Relaxed structures: ScAlGe

In ScAlGe, one Sc atom in 8 was replaced by Hf or Ta. All runs used one cell of 24 atoms, in which the atoms and the lattice relaxed.

ScAlGe (P4/nmm), relaxed in HSE06:
{"group": "P4/nmm", "origin": 2, "cell": {"a": 3.875, "c": 7.188}, "sites": [["Al", "2a", 0.25, 0.75, 0], ["Ge", "2c", 0.25, 0.25, 0.7202], ["Sc", "2c", 0.25, 0.25, 0.3356]]}

Hf substituting for Sc in ScAlGe (P4/nmm), 1 in 8, relaxed in r2SCAN:
{"group": "I4mm", "cell": {"a": 7.721, "c": 14.412}, "sites": [["Al", "8d", 0, 0.2492, 0.9997], ["Al", "8d", 0, 0.2499, 0.4995], ["Ge", "2a", 0, 0, 0.3555], ["Ge", "2a", 0, 0, 0.8589], ["Ge", "4b", 0, 0.5, 0.3595], ["Ge", "8c", 0.2498, 0.2498, 0.1427], ["Hf", "2a", 0, 0, 0.1645], ["Sc", "2a", 0, 0, 0.6665], ["Sc", "4b", 0, 0.5, 0.1665], ["Sc", "8c", 0.2498, 0.2498, 0.3338]]}

Hf substituting for Sc in ScAlGe (P4/nmm), 1 in 8, relaxed in PBEsol:
{"group": "I4mm", "cell": {"a": 7.677, "c": 14.348}, "sites": [["Al", "8d", 0, 0.2494, 0.9997], ["Al", "8d", 0, 0.25, 0.4995], ["Ge", "2a", 0, 0, 0.3548], ["Ge", "2a", 0, 0, 0.8575], ["Ge", "4b", 0, 0.5, 0.3577], ["Ge", "8c", 0.2499, 0.2499, 0.644], ["Hf", "2a", 0, 0, 0.1646], ["Sc", "2a", 0, 0, 0.6663], ["Sc", "4b", 0, 0.5, 0.1662], ["Sc", "8c", 0.2498, 0.2498, 0.334]]}

Hf substituting for Sc in ScAlGe (P4/nmm), 1 in 8, relaxed in HSE06:
{"group": "I4mm", "cell": {"a": 7.721, "c": 14.473}, "sites": [["Al", "8d", 0, 0.2497, 0.9995], ["Al", "8d", 0, 0.2501, 0.4995], ["Ge", "2a", 0, 0, 0.3553], ["Ge", "2a", 0, 0, 0.8586], ["Ge", "4b", 0, 0.5, 0.3583], ["Ge", "8c", 0.25, 0.25, 0.1435], ["Hf", "2a", 0, 0, 0.1645], ["Sc", "2a", 0, 0, 0.6665], ["Sc", "4b", 0, 0.5, 0.1662], ["Sc", "8c", 0.2498, 0.2498, 0.334]]}

Ta substituting for Sc in ScAlGe (P4/nmm), 1 in 8, relaxed in r2SCAN:
{"group": "I4mm", "cell": {"a": 7.687, "c": 14.374}, "sites": [["Al", "8d", 0, 0.2494, 0.0004], ["Al", "8d", 0, 0.2496, 0.4994], ["Ge", "2a", 0, 0, 0.3483], ["Ge", "2a", 0, 0, 0.8611], ["Ge", "4b", 0, 0.5, 0.3592], ["Ge", "8c", 0.2467, 0.2467, 0.1438], ["Sc", "2a", 0, 0, 0.6671], ["Sc", "4b", 0, 0.5, 0.1664], ["Sc", "8c", 0.2493, 0.2493, 0.334], ["Ta", "2a", 0, 0, 0.1621]]}

Ta substituting for Sc in ScAlGe (P4/nmm), 1 in 8, relaxed in PBEsol:
{"group": "I4mm", "cell": {"a": 7.644, "c": 14.311}, "sites": [["Al", "8d", 0, 0.2496, 0.0003], ["Al", "8d", 0, 0.2498, 0.4994], ["Ge", "2a", 0, 0, 0.3481], ["Ge", "2a", 0, 0, 0.8595], ["Ge", "4b", 0, 0.5, 0.3574], ["Ge", "8c", 0.2471, 0.2471, 0.145], ["Sc", "2a", 0, 0, 0.6669], ["Sc", "4b", 0, 0.5, 0.1661], ["Sc", "8c", 0.2493, 0.2493, 0.3343], ["Ta", "2a", 0, 0, 0.1623]]}

Ta substituting for Sc in ScAlGe (P4/nmm), 1 in 8, relaxed in HSE06:
{"group": "I4mm", "cell": {"a": 7.686, "c": 14.428}, "sites": [["Al", "8d", 0, 0.2493, 0.4994], ["Al", "8d", 0, 0.2499, 0.0002], ["Ge", "2a", 0, 0, 0.3473], ["Ge", "2a", 0, 0, 0.861], ["Ge", "4b", 0, 0.5, 0.3582], ["Ge", "8c", 0.2464, 0.2464, 0.1446], ["Sc", "2a", 0, 0, 0.6673], ["Sc", "4b", 0, 0.5, 0.1661], ["Sc", "8c", 0.2492, 0.2492, 0.3342], ["Ta", "2a", 0, 0, 0.1624]]}
